Relaxed structures: MgTe

In MgTe, every Te atom was replaced by S or Se. Each began in the structure of MgTe, and the atoms and the lattice relaxed within its symmetry.

MgTe (P4/nmm), relaxed in rev-vdW-DF2 (Quantum ESPRESSO) (doubtful: two programs disagree under rev-vdW-DF2):
{"group": "P4/nmm", "origin": 2, "cell": {"a": 4.786, "c": 5.451}, "sites": [["Mg", "2a", 0.25, 0.75, 0], ["Te", "2c", 0.25, 0.25, 0.7193]]}

MgTe (P4/nmm), relaxed in LDA (ABINIT) (doubtful: it relaxed to a cell whose proportions differ from the given one's by over 8%):
{"group": "P4/nmm", "origin": 2, "cell": {"a": 4.78, "c": 4.969}, "sites": [["Mg", "2a", 0.25, 0.75, 0], ["Te", "2c", 0.25, 0.25, 0.7019]]}

MgS (P4/nmm), unstable to distortion according to a learned potential, relaxed in rev-vdW-DF2 (Quantum ESPRESSO):
{"group": "P4/nmm", "origin": 2, "cell": {"a": 4.478, "c": 4.075}, "sites": [["Mg", "2a", 0.25, 0.75, 0], ["S", "2c", 0.25, 0.25, 0.7313]]}

MgS (P4/nmm), unstable to distortion according to a learned potential, relaxed in LDA (ABINIT):
{"group": "P4/nmm", "origin": 2, "cell": {"a": 4.419, "c": 3.897}, "sites": [["Mg", "2a", 0.25, 0.75, 0], ["S", "2c", 0.25, 0.25, 0.7193]]}

MgSe (P4/nmm), unstable to distortion according to a learned potential, relaxed in rev-vdW-DF2 (Quantum ESPRESSO) (doubtful: two programs disagree under rev-vdW-DF2):
{"group": "P4/nmm", "origin": 2, "cell": {"a": 4.624, "c": 4.448}, "sites": [["Mg", "2a", 0.25, 0.75, 0], ["Se", "2c", 0.25, 0.25, 0.7245]]}

MgSe (P4/nmm), unstable to distortion according to a learned potential, relaxed in LDA (ABINIT):
{"group": "P4/nmm", "origin": 2, "cell": {"a": 4.575, "c": 4.194}, "sites": [["Mg", "2a", 0.25, 0.75, 0], ["Se", "2c", 0.25, 0.25, 0.7078]]}
